Ta2CrV2N5 (P3m1)

This crystal was built from Ta2NbV2N5 (P3m1; itself made from TaN by substitution) by replacing Nb by Cr.

How was it computed?
VASP relaxed the cell in PBEsol, with PBE PAW potentials (N, V_sv, Cr_pv, Ta_pv), a 520 eV cutoff, Gaussian smearing of 0.1 eV. A copy was also relaxed with the machine-learned potential PET-OMat-S.

Computing times, on virtual CPUs of a shared server
Method | k-points | One run
PBEsol (VASP) | 13×13×2 | 4.7 min on 1 CPU
SCAN (VASP) | 13×13×2 | 6.2 min on 2 CPUs
PET-OMat-S | n/a | under 1 s on 1 CPU
One run is the wall time to compute the 10-atom cell from scratch, at fixed geometry with those k-points, plus any analysis of its bands, orbitals and charges, which differs between methods.

The density of states is a broadened average over interpolated bands, and can be 20% or more from the value at the Fermi level itself. The properties listed below are for a state with no moment on Cr.

What does the calculation predict?
Formation energy (eV/atom): PBEsol gives −1.164, PET-OMat-S gives −1.016
Volume per atom (Å³): PBEsol gives 9.27, PET-OMat-S gives 9.53
Bulk modulus (GPa): PET-OMat-S gives 301
Density of states at E_F (states/eV per atom): PBEsol gives 0.24

It has no band gap in PBEsol, and the states at the Fermi level are mainly Cr d and V d.

What is known of its stability?
At 0 K, PET-OMat-S finds no imaginary vibration in a supercell of 40 atoms.

Where are the atoms?
data_Ta2CrV2N5
_symmetry_space_group_name_H-M 'P3m1'
_symmetry_Int_Tables_number 156
_cell_length_a 2.815
_cell_length_b 2.815
_cell_length_c 13.511
_cell_angle_alpha 90
_cell_angle_beta 90
_cell_angle_gamma 120
loop_
_atom_site_label
_atom_site_fract_x
_atom_site_fract_y
_atom_site_fract_z
N1 0 0 0.012
N2 0 0 0.1991
N3 0 0 0.389
N4 0 0 0.6051
N5 0 0 0.7967
V1 0.3333 0.6667 0.2924
V2 0.3333 0.6667 0.7006
Cr1 0.3333 0.6667 0.1043
Ta1 0.3333 0.6667 0.4967
Ta2 0.3333 0.6667 0.9042